Crystal record: Pd4Co4Si3Ge (I4mm)

This crystal was modelled from PdPtGe (P4/nmm) by replacing 75% of the Ge by Si in an ordered pattern, then replacing Pt by Co.

The DFT code relaxed the cell in PBEsol, with the DFT code's soft PAW datasets, plane waves to 420 eV, Gaussian smearing of 0.1 eV. A copy was also relaxed with the hybrid HSE06 and the machine-learned potential PET-OMat-S.

Computing times, on virtual CPUs of a shared AMD EPYC server
Method | k-points | One run
PBEsol | 7×7×7 | 89 s on 1 CPU
r2SCAN | 7×7×7 | 75 s on 1 CPU
HISS | 7×7×7 | 64 s on 12 CPUs
HSE06 | 7×7×7 | 64 s on 12 CPUs
PET-OMat-S | n/a | under 1 s on 1 CPU
One run is the wall time to compute the 12-atom cell from scratch, at fixed geometry with those k-points, plus any analysis of its bands, orbitals and charges, which differs between methods.

The properties listed below are for a state with no moment on Co. HSE06 tends to make a metal's bands too wide and its moments too large, so a GGA is often nearer to measurement. The density of states is a broadened average over interpolated bands, and can be 20% or more from the value at the Fermi level itself. A review of the runs doubts the density of states, formation energy and volume per atom from HSE06 and HISS, as a missing or small moment may come from starting with too little spin, or none.

Property | PBEsol | HSE06 | PET-OMat-S
Formation energy (eV/atom) | −0.543 | −0.364 | −0.485
Volume per atom (Å³) | 12.57 | 12.60 | 13.13
Bulk modulus (GPa) | 208 | n/a | 172
Density of states within 0.4 eV of E_F (states/eV per atom) | 0.91 | 0.40 | n/a
Shear modulus (GPa) | 68 | n/a | 56
Debye temperature from elasticity (K) | 395 | n/a | 362

It has no band gap in PBEsol, and the states at the Fermi level are mainly Co d. It has none in HISS or HSE06 either.

At 0 K, PBEsol finds no imaginary vibration at the zone centre.

The crystal is tetragonal (I4mm). Its primitive cell in POSCAR format:
Pd4Co4Si3Ge
1.0
-3.5251 3.5251 0
-3.5251 -3.5251 0
3.5251 0 6.0689
Si Ge Pd Co
3 1 4 4
Direct
0.1324 0.1324 0.7648
0.6324 0.6324 0.7648
0.3667 0.8667 0.2335
0.8692 0.3692 0.2385
0.936 0.936 0.3719
0.436 0.436 0.3719
0.5652 0.0652 0.6303
0.0705 0.5705 0.6409
0 0.9959 0.9958
0.4959 0.5 0.9958
0 0.5 0.9958
0.4959 0.9959 0.9958